Relaxed structures: Cu2CdHfSe2Te2

Biaxial strain was applied to Cu2CdHfSe2Te2 in the (001) plane. Positive strain is tensile. Indices refer to the conventional cell of the ordered crystal (Fmm2). On the tetragonal axes of the simpler crystal in which Se and Te aren't told apart, (001) is of the type {001}. The atoms and the rest of the lattice relaxed, so that the only stress is the imposed one.

Cu2CdHfSe2Te2 (Fmm2), relaxed in LDA (GPAW):
{"group": "Fmm2", "cell": {"a": 8.275, "b": 8.392, "c": 11.656}, "sites": [["Cd", "4a", 0, 0, 0.7638], ["Cu", "8b", 0.25, 0.25, 0.4992], ["Hf", "4a", 0, 0, 0.2796], ["Se", "8c", 0, 0.2494, 0.3982], ["Te", "8d", 0.2374, 0, 0.1207]]}

Cu2CdHfSe2Te2 (Fmm2), -0.5% biaxial strain in the (001) plane, relaxed in r2SCAN (our DFT code):
{"group": "Fmm2", "cell": {"a": 8.475, "b": 8.534, "c": 11.939}, "sites": [["Cd", "4a", 0, 0, 0.7659], ["Cu", "8b", 0.25, 0.25, 0.4988], ["Hf", "4a", 0, 0, 0.277], ["Se", "8c", 0, 0.2449, 0.3972], ["Te", "8d", 0.2384, 0, 0.1224]]}

Cu2CdHfSe2Te2 (Fmm2), -0.5% biaxial strain in the (001) plane, relaxed in PBEsol (our DFT code):
{"group": "Fmm2", "cell": {"a": 8.347, "b": 8.456, "c": 11.848}, "sites": [["Cd", "4a", 0, 0, 0.7644], ["Cu", "8b", 0.25, 0.25, 0.4985], ["Hf", "4a", 0, 0, 0.2794], ["Se", "8c", 0, 0.2482, 0.3984], ["Te", "8d", 0.2368, 0, 0.1211]]}

Cu2CdHfSe2Te2 (Fmm2), -0.5% biaxial strain in the (001) plane, relaxed in LDA (GPAW):
{"group": "Fmm2", "cell": {"a": 8.234, "b": 8.352, "c": 11.735}, "sites": [["Cd", "4a", 0, 0, 0.2361], ["Cu", "8b", 0.25, 0.25, 0.0007], ["Hf", "4a", 0, 0, 0.7207], ["Se", "8c", 0, 0.2495, 0.6018], ["Te", "8d", 0.2374, 0, 0.8792]]}

Cu2CdHfSe2Te2 (Fmm2), +0.5% biaxial strain in the (001) plane, relaxed in r2SCAN (our DFT code):
{"group": "Fmm2", "cell": {"a": 8.56, "b": 8.62, "c": 11.78}, "sites": [["Cd", "4a", 0, 0, 0.766], ["Cu", "8b", 0.25, 0.25, 0.4987], ["Hf", "4a", 0, 0, 0.2774], ["Se", "8c", 0, 0.2446, 0.3972], ["Te", "8d", 0.2384, 0, 0.1222]]}

Cu2CdHfSe2Te2 (Fmm2), +0.5% biaxial strain in the (001) plane, relaxed in PBEsol (our DFT code):
{"group": "Fmm2", "cell": {"a": 8.431, "b": 8.541, "c": 11.685}, "sites": [["Cd", "4a", 0, 0, 0.7644], ["Cu", "8b", 0.25, 0.25, 0.4984], ["Hf", "4a", 0, 0, 0.28], ["Se", "8c", 0, 0.2479, 0.3984], ["Te", "8d", 0.2369, 0, 0.1209]]}

Cu2CdHfSe2Te2 (Fmm2), +0.5% biaxial strain in the (001) plane, relaxed in LDA (GPAW):
{"group": "Fmm2", "cell": {"a": 8.317, "b": 8.436, "c": 11.572}, "sites": [["Cd", "4a", 0, 0, 0.7639], ["Cu", "8b", 0.25, 0.25, 0.4991], ["Hf", "4a", 0, 0, 0.2799], ["Se", "8c", 0, 0.2493, 0.3982], ["Te", "8d", 0.2375, 0, 0.1206]]}

Cu2CdHfSe2Te2 (Fmm2), +1% biaxial strain in the (001) plane, relaxed in r2SCAN (our DFT code):
{"group": "Fmm2", "cell": {"a": 8.603, "b": 8.663, "c": 11.7}, "sites": [["Cd", "4a", 0, 0, 0.766], ["Cu", "8b", 0.25, 0.25, 0.4987], ["Hf", "4a", 0, 0, 0.2776], ["Se", "8c", 0, 0.2444, 0.3972], ["Te", "8d", 0.2384, 0, 0.1222]]}

Cu2CdHfSe2Te2 (Fmm2), +1% biaxial strain in the (001) plane, relaxed in PBEsol (our DFT code):
{"group": "Fmm2", "cell": {"a": 8.473, "b": 8.584, "c": 11.604}, "sites": [["Cd", "4a", 0, 0, 0.7644], ["Cu", "8b", 0.25, 0.25, 0.4983], ["Hf", "4a", 0, 0, 0.2802], ["Se", "8c", 0, 0.2478, 0.3984], ["Te", "8d", 0.2369, 0, 0.1208]]}

Cu2CdHfSe2Te2 (Fmm2), +1% biaxial strain in the (001) plane, relaxed in LDA (GPAW):
{"group": "Fmm2", "cell": {"a": 8.359, "b": 8.478, "c": 11.489}, "sites": [["Cd", "4a", 0, 0, 0.2361], ["Cu", "8b", 0.25, 0.25, 0.001], ["Hf", "4a", 0, 0, 0.7197], ["Se", "8c", 0, 0.2492, 0.6018], ["Te", "8d", 0.2374, 0, 0.8795]]}

Cu2CdHfSe2Te2 (Fmm2), +1% biaxial strain in the (001) plane, other dimensions held, relaxed in r2SCAN (our DFT code):
{"group": "Fmm2", "cell": {"a": 8.603, "b": 8.663, "c": 11.859}, "sites": [["Cd", "4a", 0, 0, 0.7661], ["Cu", "8b", 0.25, 0.25, 0.499], ["Hf", "4a", 0, 0, 0.2769], ["Se", "8c", 0, 0.2436, 0.3968], ["Te", "8d", 0.2383, 0, 0.1226]]}

Cu2CdHfSe2Te2 (Fmm2), +1% biaxial strain in the (001) plane, other dimensions held, relaxed in PBEsol (our DFT code):
{"group": "Fmm2", "cell": {"a": 8.473, "b": 8.584, "c": 11.767}, "sites": [["Cd", "4a", 0, 0, 0.7648], ["Cu", "8b", 0.25, 0.25, 0.4986], ["Hf", "4a", 0, 0, 0.2793], ["Se", "8c", 0, 0.2468, 0.3981], ["Te", "8d", 0.237, 0, 0.1212]]}

Cu2CdHfSe2Te2 (Fmm2), +1% biaxial strain in the (001) plane, other dimensions held, relaxed in LDA (GPAW):
{"group": "Fmm2", "cell": {"a": 8.359, "b": 8.478, "c": 11.652}, "sites": [["Cd", "4a", 0, 0, 0.2357], ["Cu", "8b", 0.25, 0.25, 0.0007], ["Hf", "4a", 0, 0, 0.7208], ["Se", "8c", 0, 0.2482, 0.6021], ["Te", "8d", 0.2376, 0, 0.8791]]}
